Relaxed structures: In2GaAlO6

One point defect at a time was put into In2GaAlO6: O vacancy (next to 3 Al); Ga-on-In antisite; Al interstitial. The perfect cell has 30 atoms. Its lattice was held, and the atoms relaxed.

In2GaAlO6 (P-6m2), relaxed in LDA (Quantum ESPRESSO):
{"group": "P-6m2", "cell": {"a": 3.254, "c": 11.836}, "sites": [["Al", "1e", "2/3", "1/3", 0], ["Ga", "1d", "1/3", "2/3", 0.5], ["In", "2g", 0, 0, 0.2461], ["O", "1a", 0, 0, 0], ["O", "1b", 0, 0, 0.5], ["O", "2h", "1/3", "2/3", 0.3355], ["O", "2i", "2/3", "1/3", 0.1565]]}

A neutral O vacancy (next to 3 Al) in In2GaAlO6 (P-6m2), 30-atom cell, relaxed in LDA (Quantum ESPRESSO):
{"group": "P-62m", "cell": {"a": 5.636, "c": 11.836}, "sites": [["Al", "3f", 0, 0.3379, 0], ["Ga", "3g", 0, 0.6657, 0.5], ["In", "2e", 0, 0, 0.2492], ["In", "4h", "1/3", "2/3", 0.2447], ["O", "1b", 0, 0, 0.5], ["O", "2c", "1/3", "2/3", 0], ["O", "2d", "1/3", "2/3", 0.5], ["O", "6i", 0, 0.3272, 0.1557], ["O", "6i", 0, 0.6647, 0.3353]]}

A neutral Ga-on-In antisite in In2GaAlO6 (P-6m2), 30-atom cell, relaxed in LDA (Quantum ESPRESSO):
{"group": "P31m", "cell": {"a": 5.636, "c": 11.836}, "sites": [["Al", "3c", 0, 0.3296, 0.0029], ["Ga", "1a", 0, 0, 0.246], ["Ga", "3c", 0, 0.6691, 0.4969], ["In", "1a", 0, 0, 0.7534], ["In", "2b", "1/3", "2/3", 0.246], ["In", "2b", "1/3", "2/3", 0.7542], ["O", "1a", 0, 0, 0.5055], ["O", "1a", 0, 0, 0.9966], ["O", "2b", "1/3", "2/3", 0.0063], ["O", "2b", "1/3", "2/3", 0.4928], ["O", "3c", 0, 0.3115, 0.1606], ["O", "3c", 0, 0.3352, 0.8451], ["O", "3c", 0, 0.6639, 0.6632], ["O", "3c", 0, 0.6889, 0.3313]]}

A neutral Al interstitial in In2GaAlO6 (P-6m2), 30-atom cell, relaxed in LDA (Quantum ESPRESSO):
31
Lattice="0 5.6363 0 -4.8812 -2.8182 0 0 0 11.8358" pbc="T T T"
Al -1.685 -0.921 0.014
O -0.033 0.023 0.178
O -1.782 -1.026 1.792
O -3.186 1.849 1.812
O -0.095 2.045 1.79
In -0.014 0.032 2.497
In -3.347 0.03 2.862
In -1.711 2.792 2.99
O -1.489 0.72 3.815
O -3.411 -1.791 3.926
O -0.188 3.928 3.915
Al -1.34 -0.684 5.01
O -1.886 3.405 5.814
O -2.623 0.318 5.869
Ga -3.693 -1.778 5.975
O -4.805 2.39 6.061
Ga -4.429 0.568 6.223
Ga -1.369 1.664 6.271
O -3.274 -1.805 7.947
O -4.87 0.844 8.044
O -1.674 1.134 8.055
In -0.018 0.03 8.832
In -3.261 0.016 9.117
In -1.665 2.883 9.201
O -1.569 -0.828 10.037
O -3.386 1.942 10.037
O -4.88 -1.009 10.061
O -1.678 2.846 11.707
O -3.286 0.038 11.785
Al -3.279 1.897 11.822
Al -0.038 1.931 11.83
